Fe2SeO6 (P42/mnm)

This crystal was built from Fe2TeO6 (P42/mnm) by replacing Te by Se.

The geometry is from PBEsol (420 eV cutoff) under symmetry constraints. Values from the machine-learned potential SevenNet-0 follow a separate relaxation.

Computing times, on virtual CPUs of a shared Intel Xeon (Granite Rapids) server
Method | k-points | One run
PBEsol | 7×7×4 | 2.4 min on 2 CPUs
SevenNet-0 | n/a | under 1 s on 1 CPU
One run is the wall time to compute the 18-atom cell from scratch, at fixed geometry with those k-points, plus any analysis of its bands, orbitals and charges, which differs between methods.

The density of states is a broadened average over interpolated bands, and can be 20% or more from the value at the Fermi level itself. PBEsol often misses the gap of magnetic compounds like this one. Bulk Fe2SeO6 was computed with parallel spins. At its relaxed geometry under PBEsol, the lower of two antiparallel starts ends about 35 meV per magnetic atom lower, so the moment, gap and stability given are not the ground state's.

Property | PBEsol | SevenNet-0
Formation energy (eV/atom) | −1.046 | n/a
Spin moment per atom (μB) | 0.35 | n/a
Volume per atom (Å³) | 9.26 | 10.35
Bulk modulus (GPa) | n/a | 164
Density of states within 0.4 eV of E_F (states/eV per atom) | 0.50 | n/a

It has no band gap in PBEsol, and the states at the Fermi level are mainly Fe d and O p.

At 0 K, SevenNet-0 finds no imaginary vibration in a supercell of 72 atoms.

The crystal is tetragonal (P42/mnm). Its primitive cell in POSCAR format:
Fe2SeO6
1.0
4.3634 0 0
0 4.3634 0
0 0 8.7508
O Fe Se
12 4 2
Direct
0.1971 0.1971 0.6717
0.8029 0.8029 0.6717
0.1971 0.1971 0.3283
0.6971 0.3029 0.1717
0.3029 0.6971 0.1717
0.3029 0.6971 0.8283
0.8131 0.8131 0
0.6869 0.3131 0.5
0.3131 0.6869 0.5
0.6971 0.3029 0.8283
0.8029 0.8029 0.3283
0.1869 0.1869 0
0.5 0.5 0.332
0 0 0.832
0.5 0.5 0.668
0 0 0.168
0.5 0.5 0
0 0 0.5